Relaxed structures: In6As5Sb

One point defect at a time was put into In6As5Sb: In vacancy (site 3 of 6); In vacancy (site 5 of 6); Sb interstitial. The perfect cell has 24 atoms. Its lattice was held, and the atoms relaxed.

A neutral In vacancy (site 3 of 6) in In6As5Sb (Pm), 24-atom cell, relaxed in r2SCAN:
23
Lattice="-4.3734 -7.5774 0.0009 -4.3734 7.5774 -0.0009 -4.3734 -0.0088 -10.7159" pbc="T T T"
Sb -6.56 -3.795 -10.694
As -8.754 -0.023 -10.695
Sb -6.56 3.788 -10.706
As -8.74 7.555 -10.696
In -8.809 -0.049 -7.977
In -4.311 -0.049 -7.977
In -6.56 -3.788 -7.858
In -6.56 3.853 -7.827
As -6.56 -1.233 -7.129
As -8.738 2.488 -7.069
As -4.382 2.488 -7.069
As -6.56 6.34 -6.886
In -6.56 -1.314 -4.453
In -8.792 2.533 -4.382
In -4.328 2.533 -4.382
As -4.237 -2.433 -3.751
As -4.51 5.144 -3.752
As -2.187 1.105 -3.642
As -6.56 1.235 -3.611
In -4.364 -2.402 -1.139
In -4.382 5.176 -1.14
In -2.187 1.134 -1.004
In -6.56 1.161 -0.97

A neutral In vacancy (site 3 of 6) in In6As5Sb (Pm), 24-atom cell, relaxed in PBE:
23
Lattice="-4.4291 -7.6702 0 -4.4291 7.6702 0 -4.4291 -0.0103 -10.8463" pbc="T T T"
Sb -6.644 -3.844 -10.828
As -8.864 -0.024 -10.825
Sb -6.644 3.834 -10.835
As -8.852 7.647 -10.825
In -8.93 -0.056 -8.068
In -4.358 -0.056 -8.068
In -6.644 -3.838 -7.954
In -6.644 3.917 -7.923
As -6.644 -1.249 -7.213
As -8.846 2.521 -7.154
As -4.441 2.521 -7.154
As -6.644 6.422 -6.922
In -6.644 -1.343 -4.497
In -8.917 2.566 -4.43
In -4.37 2.566 -4.43
As -4.273 -2.454 -3.806
As -4.586 5.216 -3.806
As -2.215 1.087 -3.699
As -6.644 1.252 -3.666
In -4.423 -2.432 -1.16
In -4.435 5.239 -1.16
In -6.644 1.169 -0.992
In -2.215 1.153 -1.027

A neutral In vacancy (site 5 of 6) in In6As5Sb (Pm), 24-atom cell, relaxed in r2SCAN:
23
Lattice="-4.3734 -7.5774 0.0009 -4.3734 7.5774 -0.0009 -4.3734 -0.0088 -10.7159" pbc="T T T"
Sb -6.563 -3.83 -10.663
Sb -6.557 3.747 -10.664
In -8.747 -0.021 -8.025
In -4.373 0.044 -8.014
In -6.63 -3.849 -7.802
In -6.49 3.728 -7.802
As -6.552 -1.263 -7.14
As -8.747 2.489 -7.067
As -6.568 6.314 -7.141
As -4.373 2.448 -6.825
In -6.601 -1.191 -4.461
In -6.519 6.387 -4.462
In -8.747 2.437 -4.378
As -8.747 -2.597 -3.688
As -4.373 -2.511 -3.686
As -6.409 1.35 -3.681
As -2.337 1.35 -3.681
In -6.554 1.156 -1.062
In -2.193 1.156 -1.062
In -4.373 5.166 -1.075
In -4.373 -2.413 -1.048
As -4.373 -7.557 -0.014
As -4.373 0.012 -0.011

A neutral In vacancy (site 5 of 6) in In6As5Sb (Pm), 24-atom cell, relaxed in PBE:
23
Lattice="-4.4291 -7.6702 0 -4.4291 7.6702 0 -4.4291 -0.0103 -10.8463" pbc="T T T"
Sb -6.647 -3.877 -10.794
Sb -6.641 3.793 -10.794
In -8.858 -0.026 -8.117
In -4.429 0.055 -8.105
In -6.725 -3.905 -7.897
In -6.562 3.765 -7.897
As -6.634 -1.282 -7.223
As -8.858 2.521 -7.153
As -6.653 6.388 -7.223
As -4.429 2.475 -6.865
In -6.698 -1.201 -4.506
In -6.589 6.469 -4.506
In -8.858 2.451 -4.425
As -4.429 -2.543 -3.741
As -6.469 1.38 -3.74
As -2.389 1.38 -3.74
As -4.429 5.014 -3.736
In -4.429 -2.443 -1.072
In -6.639 1.169 -1.09
In -2.22 1.169 -1.09
In -4.429 5.235 -1.092
As -4.429 -7.642 -0.015
As -4.429 0.017 -0.012

A neutral Sb interstitial in In6As5Sb (Pm), 24-atom cell, relaxed in r2SCAN:
25
Lattice="-4.3734 -7.5774 0.0009 -4.3734 7.5774 -0.0009 -4.3734 -0.0088 -10.7159" pbc="T T T"
As -8.747 0.448 -10.609
Sb -10.281 -3.714 -10.415
Sb -7.213 -3.714 -10.415
Sb -8.747 3.862 -9.778
In -4.373 -1.084 -8.478
In -8.747 0.098 -7.945
In -6.858 -3.931 -7.479
In -6.263 3.646 -7.48
As -10.856 -1.296 -7.135
As -6.638 -1.296 -7.135
As -4.373 1.923 -6.96
As -8.747 2.573 -6.925
In -6.517 -1.037 -4.53
In -6.603 6.54 -4.531
In -4.373 2.547 -4.428
In -8.747 2.592 -4.296
As -8.747 -2.403 -3.943
As -4.373 -2.355 -3.695
As -6.572 -6.19 -3.47
As -6.549 1.388 -3.471
In -4.373 5.302 -1.404
In -4.373 -1.8 -1.162
In -6.656 1.395 -0.864
In -2.091 1.395 -0.864
As -8.747 0.007 -0.163

A neutral Sb interstitial in In6As5Sb (Pm), 24-atom cell, relaxed in PBE:
25
Lattice="-4.4291 -7.6702 0 -4.4291 7.6702 0 -4.4291 -0.0103 -10.8463" pbc="T T T"
Sb -10.64 -3.653 -10.751
Sb -7.076 -3.653 -10.751
As -8.858 0.513 -10.709
Sb -8.858 3.887 -9.545
In -4.429 -0.953 -8.478
In -8.858 0.11 -8.027
In -6.996 -3.954 -7.679
In -6.291 3.716 -7.679
As -10.966 -1.318 -7.207
As -6.75 -1.318 -7.207
As -4.429 1.932 -7.133
As -8.858 2.597 -6.992
In -6.651 -1.132 -4.559
In -6.637 6.538 -4.559
In -4.429 2.497 -4.523
In -8.858 2.66 -4.297
As -8.858 -2.542 -3.904
As -4.429 -2.374 -3.715
As -6.637 -6.325 -3.562
As -6.65 1.345 -3.562
In -4.429 5.295 -1.297
In -4.429 -1.757 -1.152
In -6.74 1.41 -0.915
In -2.118 1.41 -0.915
As -8.858 0.009 -0.127
